Relaxed structures: Ba2H3Br

The amount of O in Ba2H3Br was varied, by putting it in place of one H atom (12-fold site) in cells of 54, 24 and 12 atoms. In each cell the atoms and the lattice relaxed.

Ba2H3Br (P-3m1), relaxed in PBEsol+D3(BJ) (VASP):
{"group": "P-3m1", "cell": {"a": 4.332, "c": 7.316}, "sites": [["Ba", "2d", "1/3", "2/3", 0.1993], ["Br", "1b", 0, 0, 0.5], ["H", "1a", 0, 0, 0], ["H", "2d", "1/3", "2/3", 0.846]]}

Ba2H3Br (P-3m1), relaxed in r2SCAN+D3(BJ) (our DFT code):
{"group": "P-3m1", "cell": {"a": 4.433, "c": 7.561}, "sites": [["Ba", "2d", "1/3", "2/3", 0.1972], ["Br", "1b", 0, 0, 0.5], ["H", "1a", 0, 0, 0], ["H", "2d", "1/3", "2/3", 0.847]]}

O substituting for H (12-fold site) in Ba2H3Br (P-3m1), 3.7% O, spin-polarized, relaxed in r2SCAN (our DFT code):
{"group": "R-3m", "cell": {"a": 13.325, "c": 22.973}, "sites": [["Ba", "18h", 0.1049, 0.2098, 0.9369], ["Ba", "18h", 0.1104, 0.5552, 0.9339], ["Ba", "18h", 0.1107, 0.2214, 0.6], ["Br", "3b", 0, 0, 0.5], ["Br", "6c", 0, 0, 0.1693], ["Br", "18g", 0, 0.3347, 0.5], ["H", "6c", 0, 0, 0.3331], ["H", "18f", 0, 0.3372, 0], ["H", "18h", 0.1023, 0.5512, 0.7185], ["H", "18h", 0.1089, 0.5545, 0.3814], ["H", "18h", 0.1108, 0.2215, 0.3824], ["O", "3a", 0, 0, 0]]}

O substituting for H (12-fold site) in Ba2H3Br (P-3m1), 3.7% O, spin-polarized, relaxed in PBEsol (our DFT code):
{"group": "R-3m", "cell": {"a": 13.106, "c": 22.546}, "sites": [["Ba", "18h", 0.105, 0.2101, 0.9364], ["Ba", "18h", 0.1105, 0.5552, 0.9335], ["Ba", "18h", 0.1106, 0.2212, 0.5994], ["Br", "3b", 0, 0, 0.5], ["Br", "6c", 0, 0, 0.1695], ["Br", "18g", 0, 0.3352, 0.5], ["H", "6c", 0, 0, 0.3331], ["H", "18f", 0, 0.3374, 0], ["H", "18h", 0.102, 0.551, 0.718], ["H", "18h", 0.1085, 0.5543, 0.3807], ["H", "18h", 0.1108, 0.2216, 0.3818], ["O", "3a", 0, 0, 0]]}

O substituting for H (12-fold site) in Ba2H3Br (P-3m1), 3.7% O, spin-polarized, relaxed in r2SCAN+D3(BJ) (our DFT code):
{"group": "R-3m", "cell": {"a": 13.252, "c": 22.793}, "sites": [["Ba", "18h", 0.1051, 0.2101, 0.9366], ["Ba", "18h", 0.1105, 0.5552, 0.9338], ["Ba", "18h", 0.1107, 0.2214, 0.5998], ["Br", "3b", 0, 0, 0.5], ["Br", "6c", 0, 0, 0.1693], ["Br", "18g", 0, 0.3351, 0.5], ["H", "6c", 0, 0, 0.3332], ["H", "18f", 0, 0.3371, 0], ["H", "18h", 0.1024, 0.5512, 0.7189], ["H", "18h", 0.1089, 0.5544, 0.3816], ["H", "18h", 0.1108, 0.2216, 0.3828], ["O", "3a", 0, 0, 0]]}

O substituting for H (12-fold site) in Ba2H3Br (P-3m1), 8.33% O, spin-polarized, relaxed in r2SCAN (our DFT code):
{"group": "C2/m", "cell": {"a": 15.343, "b": 8.85, "c": 10.846, "beta": 134.94}, "sites": [["Ba", "4i", 0.0624, 0, 0.8076], ["Ba", "4i", 0.064, 0.5, 0.7936], ["Ba", "8j", 0.1744, 0.2366, 0.1907], ["Br", "4h", 0, 0.2457, 0.5], ["Br", "4i", 0.2481, 0.5, 0.4925], ["H", "2b", 0, 0.5, 0], ["H", "4e", 0.25, 0.25, 0], ["H", "4i", 0.2339, 0.5, 0.135], ["H", "4i", 0.2481, 0, 0.1504], ["H", "8j", 0.0114, 0.2598, 0.8496], ["O", "2a", 0, 0, 0]]}

O substituting for H (12-fold site) in Ba2H3Br (P-3m1), 8.33% O, spin-polarized, relaxed in PBEsol (our DFT code):
{"group": "C2/m", "cell": {"a": 15.078, "b": 8.703, "c": 10.657, "beta": 134.95}, "sites": [["Ba", "4i", 0.062, 0, 0.3175], ["Ba", "4i", 0.0632, 0.5, 0.3344], ["Ba", "8j", 0.1752, 0.2369, 0.1583], ["Br", "4h", 0, 0.2449, 0.5], ["Br", "4i", 0.2478, 0.5, 0.0046], ["H", "2b", 0, 0.5, 0], ["H", "4f", 0.25, 0.25, 0.5], ["H", "4i", 0.2331, 0.5, 0.3328], ["H", "4i", 0.2473, 0, 0.3464], ["H", "8j", 0.0126, 0.2601, 0.1735], ["O", "2a", 0, 0, 0]]}

O substituting for H (12-fold site) in Ba2H3Br (P-3m1), 8.33% O, spin-polarized, relaxed in r2SCAN+D3(BJ) (our DFT code):
{"group": "C2/m", "cell": {"a": 15.236, "b": 8.803, "c": 10.774, "beta": 134.92}, "sites": [["Ba", "4i", 0.0625, 0, 0.3176], ["Ba", "4i", 0.0637, 0.5, 0.3344], ["Ba", "8j", 0.1749, 0.2371, 0.1584], ["Br", "4h", 0, 0.245, 0.5], ["Br", "4i", 0.2482, 0.5, 0.0043], ["H", "2b", 0, 0.5, 0], ["H", "4f", 0.25, 0.25, 0.5], ["H", "4i", 0.2342, 0.5, 0.3328], ["H", "4i", 0.2488, 0, 0.3458], ["H", "8j", 0.0109, 0.2598, 0.1732], ["O", "2a", 0, 0, 0]]}

O substituting for H (12-fold site) in Ba2H3Br (P-3m1), 16.7% O, spin-polarized, relaxed in r2SCAN (our DFT code):
12
Lattice="4.3854 0 0 -2.1927 3.7979 0 0 0 15.44" pbc="T T T"
O 0 0 0
H 2.193 1.266 1.197
Ba 0 2.532 1.44
Br 0 0 3.893
Ba 2.193 1.266 6.164
H 0 2.532 6.633
H 0 0 7.72
H 2.193 1.266 8.807
Ba 0 2.532 9.276
Br 0 0 11.548
Ba 2.193 1.266 14
H 0 2.532 14.243

O substituting for H (12-fold site) in Ba2H3Br (P-3m1), 16.7% O, spin-polarized, relaxed in PBEsol (our DFT code):
12
Lattice="4.308 0 0 -2.154 3.7309 0 0 0 15.1766" pbc="T T T"
O 0 0 0
H 2.154 1.244 1.191
Ba 0 2.487 1.406
Br 0 0 3.822
Ba 2.154 1.244 6.037
H 0 2.487 6.556
H 0 0 7.588
H 2.154 1.244 8.62
Ba 0 2.487 9.14
Br 0 0 11.354
Ba 2.154 1.244 13.77
H 0 2.487 13.986

O substituting for H (12-fold site) in Ba2H3Br (P-3m1), 16.7% O, spin-polarized, relaxed in PBEsol+D3(BJ) (VASP):
12
Lattice="4.2548 0 0 -2.1274 3.6848 0 0 0 14.8768" pbc="T T T"
O 0 0 0
H 2.127 1.228 1.193
Ba 0 2.457 1.393
Br 0 0 3.729
Ba 2.127 1.228 5.909
H 0 2.457 6.408
H 0 0 7.438
H 2.127 1.228 8.469
Ba 0 2.457 8.967
Br 0 0 11.148
Ba 2.127 1.228 13.483
H 0 2.457 13.684

O substituting for H (12-fold site) in Ba2H3Br (P-3m1), 16.7% O, spin-polarized, relaxed in r2SCAN+D3(BJ) (our DFT code):
12
Lattice="4.3616 0 0 -2.1808 3.7772 0 0 0 15.3212" pbc="T T T"
O 0 0 0
H 2.181 1.259 1.195
Ba 0 2.518 1.435
Br 0 0 3.857
Ba 2.181 1.259 6.113
H 0 2.518 6.576
H 0 0 7.661
H 2.181 1.259 8.745
Ba 0 2.518 9.208
Br 0 0 11.464
Ba 2.181 1.259 13.886
H 0 2.518 14.126
